Relaxed structures: ThCu2Sn2

Biaxial strain was applied to ThCu2Sn2 in the (001) plane. Positive strain is tensile. The atoms and the rest of the lattice relaxed, so that the only stress is the imposed one.

ThCu2Sn2 (P4/nmm), unstable to distortion according to a learned potential, relaxed in r2SCAN:
{"group": "P4/nmm", "origin": 2, "cell": {"a": 4.441, "c": 10.54}, "sites": [["Cu", "2a", 0.25, 0.75, 0], ["Cu", "2c", 0.25, 0.25, 0.6357], ["Sn", "2b", 0.25, 0.75, 0.5], ["Sn", "2c", 0.25, 0.25, 0.8722], ["Th", "2c", 0.25, 0.25, 0.2395]]}

ThCu2Sn2 (P4/nmm), unstable to distortion according to a learned potential, relaxed in PBEsol:
{"group": "P4/nmm", "origin": 2, "cell": {"a": 4.401, "c": 10.449}, "sites": [["Cu", "2a", 0.25, 0.75, 0], ["Cu", "2c", 0.25, 0.25, 0.6361], ["Sn", "2b", 0.25, 0.75, 0.5], ["Sn", "2c", 0.25, 0.25, 0.8726], ["Th", "2c", 0.25, 0.25, 0.2401]]}

ThCu2Sn2 (P4/nmm), -2% biaxial strain in the (001) plane, relaxed in r2SCAN:
{"group": "P4/nmm", "origin": 2, "cell": {"a": 4.352, "c": 10.775}, "sites": [["Cu", "2a", 0.25, 0.75, 0], ["Cu", "2c", 0.25, 0.25, 0.6389], ["Sn", "2b", 0.25, 0.75, 0.5], ["Sn", "2c", 0.25, 0.25, 0.8708], ["Th", "2c", 0.25, 0.25, 0.2425]]}

ThCu2Sn2 (P4/nmm), -2% biaxial strain in the (001) plane, relaxed in PBEsol:
{"group": "P4/nmm", "origin": 2, "cell": {"a": 4.313, "c": 10.689}, "sites": [["Cu", "2a", 0.25, 0.75, 0], ["Cu", "2c", 0.25, 0.25, 0.6395], ["Sn", "2b", 0.25, 0.75, 0.5], ["Sn", "2c", 0.25, 0.25, 0.8711], ["Th", "2c", 0.25, 0.25, 0.2429]]}

ThCu2Sn2 (P4/nmm), -1% biaxial strain in the (001) plane, relaxed in r2SCAN:
{"group": "P4/nmm", "origin": 2, "cell": {"a": 4.396, "c": 10.662}, "sites": [["Cu", "2a", 0.25, 0.75, 0], ["Cu", "2c", 0.25, 0.25, 0.6374], ["Sn", "2b", 0.25, 0.75, 0.5], ["Sn", "2c", 0.25, 0.25, 0.8715], ["Th", "2c", 0.25, 0.25, 0.241]]}

ThCu2Sn2 (P4/nmm), -1% biaxial strain in the (001) plane, relaxed in PBEsol:
{"group": "P4/nmm", "origin": 2, "cell": {"a": 4.357, "c": 10.571}, "sites": [["Cu", "2a", 0.25, 0.75, 0], ["Cu", "2c", 0.25, 0.25, 0.6379], ["Sn", "2b", 0.25, 0.75, 0.5], ["Sn", "2c", 0.25, 0.25, 0.8718], ["Th", "2c", 0.25, 0.25, 0.2415]]}

ThCu2Sn2 (P4/nmm), +1% biaxial strain in the (001) plane, relaxed in r2SCAN (doubtful):
{"group": "P4/nmm", "origin": 2, "cell": {"a": 4.485, "c": 10.391}, "sites": [["Cu", "2a", 0.25, 0.75, 0], ["Cu", "2c", 0.25, 0.25, 0.6333], ["Sn", "2b", 0.25, 0.75, 0.5], ["Sn", "2c", 0.25, 0.25, 0.8731], ["Th", "2c", 0.25, 0.25, 0.2379]]}

ThCu2Sn2 (P4/nmm), +1% biaxial strain in the (001) plane, relaxed in PBEsol:
{"group": "P4/nmm", "origin": 2, "cell": {"a": 4.445, "c": 10.303}, "sites": [["Cu", "2a", 0.25, 0.75, 0], ["Cu", "2c", 0.25, 0.25, 0.6339], ["Sn", "2b", 0.25, 0.75, 0.5], ["Sn", "2c", 0.25, 0.25, 0.8735], ["Th", "2c", 0.25, 0.25, 0.2385]]}

ThCu2Sn2 (P4/nmm), +2% biaxial strain in the (001) plane, relaxed in r2SCAN:
{"group": "P4/nmm", "origin": 2, "cell": {"a": 4.53, "c": 10.27}, "sites": [["Cu", "2a", 0.25, 0.75, 0], ["Cu", "2c", 0.25, 0.25, 0.6313], ["Sn", "2b", 0.25, 0.75, 0.5], ["Sn", "2c", 0.25, 0.25, 0.8739], ["Th", "2c", 0.25, 0.25, 0.2367]]}

ThCu2Sn2 (P4/nmm), +2% biaxial strain in the (001) plane, relaxed in PBEsol:
{"group": "P4/nmm", "origin": 2, "cell": {"a": 4.489, "c": 10.172}, "sites": [["Cu", "2a", 0.25, 0.75, 0], ["Cu", "2c", 0.25, 0.25, 0.6317], ["Sn", "2b", 0.25, 0.75, 0.5], ["Sn", "2c", 0.25, 0.25, 0.8744], ["Th", "2c", 0.25, 0.25, 0.2372]]}

ThCu2Sn2 (P4/nmm), +2% biaxial strain in the (001) plane, other dimensions held, relaxed in r2SCAN (doubtful):
{"group": "P4/nmm", "origin": 2, "cell": {"a": 4.53, "c": 10.539}, "sites": [["Cu", "2a", 0.25, 0.75, 0], ["Cu", "2c", 0.25, 0.25, 0.6336], ["Sn", "2b", 0.25, 0.75, 0.5], ["Sn", "2c", 0.25, 0.25, 0.8728], ["Th", "2c", 0.25, 0.25, 0.237]]}

ThCu2Sn2 (P4/nmm), +2% biaxial strain in the (001) plane, other dimensions held, relaxed in PBEsol:
{"group": "P4/nmm", "origin": 2, "cell": {"a": 4.489, "c": 10.449}, "sites": [["Cu", "2a", 0.25, 0.75, 0], ["Cu", "2c", 0.25, 0.25, 0.6343], ["Sn", "2b", 0.25, 0.75, 0.5], ["Sn", "2c", 0.25, 0.25, 0.8733], ["Th", "2c", 0.25, 0.25, 0.2377]]}
